Relaxed structures: GdNbO4

Biaxial strain was applied to GdNbO4 in the (001) plane. Positive strain is tensile. The atoms and the rest of the lattice relaxed, so that the only stress is the imposed one.

GdNbO4 (C2/c), +1% biaxial strain in the (001) plane, spin-polarized, relaxed in PBEsol:
{"group": "C2/c", "cell": {"a": 7.123, "b": 11.138, "c": 5.093, "beta": 131.73}, "sites": [["Gd", "4e", 0, 0.1291, 0.75], ["Nb", "4e", 0, 0.3939, 0.25], ["O", "8f", 0.1572, 0.2914, 0.1607], ["O", "8f", 0.2449, 0.4683, 0.7011]]}

GdNbO4 (C2/c), +1% biaxial strain in the (001) plane, spin-polarized, relaxed in r2SCAN:
{"group": "C2/c", "cell": {"a": 7.223, "b": 11.23, "c": 5.144, "beta": 132.44}, "sites": [["Gd", "4e", 0, 0.1279, 0.25], ["Nb", "4e", 0, 0.3895, 0.75], ["O", "8f", 0.1589, 0.2912, 0.6618], ["O", "8f", 0.2466, 0.4666, 0.1918]]}

GdNbO4 (C2/c), +2% biaxial strain in the (001) plane, spin-polarized, relaxed in PBEsol:
{"group": "C2/c", "cell": {"a": 7.194, "b": 11.248, "c": 5.109, "beta": 132.53}, "sites": [["Gd", "4e", 0, 0.1283, 0.25], ["Nb", "4e", 0, 0.3905, 0.75], ["O", "8f", 0.159, 0.2917, 0.6614], ["O", "8f", 0.2471, 0.4675, 0.1959]]}

GdNbO4 (C2/c), +2% biaxial strain in the (001) plane, spin-polarized, relaxed in r2SCAN:
{"group": "C2/c", "cell": {"a": 7.295, "b": 11.342, "c": 5.172, "beta": 133.43}, "sites": [["Gd", "4e", 0, 0.1268, 0.75], ["Nb", "4e", 0, 0.3845, 0.25], ["O", "8f", 0.1621, 0.2907, 0.1634], ["O", "8f", 0.249, 0.465, 0.6844]]}

GdNbO4 (C2/c), +3% biaxial strain in the (001) plane, spin-polarized, relaxed in PBEsol:
{"group": "C2/c", "cell": {"a": 7.265, "b": 11.359, "c": 5.135, "beta": 133.5}, "sites": [["Gd", "4e", 0, 0.1272, 0.75], ["Nb", "4e", 0, 0.3855, 0.25], ["O", "8f", 0.1621, 0.2912, 0.1628], ["O", "8f", 0.2497, 0.4659, 0.6883]]}

GdNbO4 (C2/c), +3% biaxial strain in the (001) plane, other dimensions held, spin-polarized, relaxed in PBEsol:
{"group": "C2/c", "cell": {"a": 7.264, "b": 11.359, "c": 5.149, "beta": 131.86}, "sites": [["Gd", "4e", 0, 0.1281, 0.25], ["Nb", "4e", 0, 0.3915, 0.75], ["O", "8f", 0.1555, 0.2938, 0.6568], ["O", "8f", 0.2471, 0.4659, 0.1923]]}

GdNbO4 (C2/c), +3% biaxial strain in the (001) plane, other dimensions held, spin-polarized, relaxed in r2SCAN:
{"group": "C2/c", "cell": {"a": 7.365, "b": 11.453, "c": 5.195, "beta": 132.45}, "sites": [["Gd", "4e", 0, 0.1271, 0.25], ["Nb", "4e", 0, 0.387, 0.75], ["O", "8f", 0.1564, 0.2932, 0.6568], ["O", "8f", 0.2484, 0.4639, 0.1829]]}
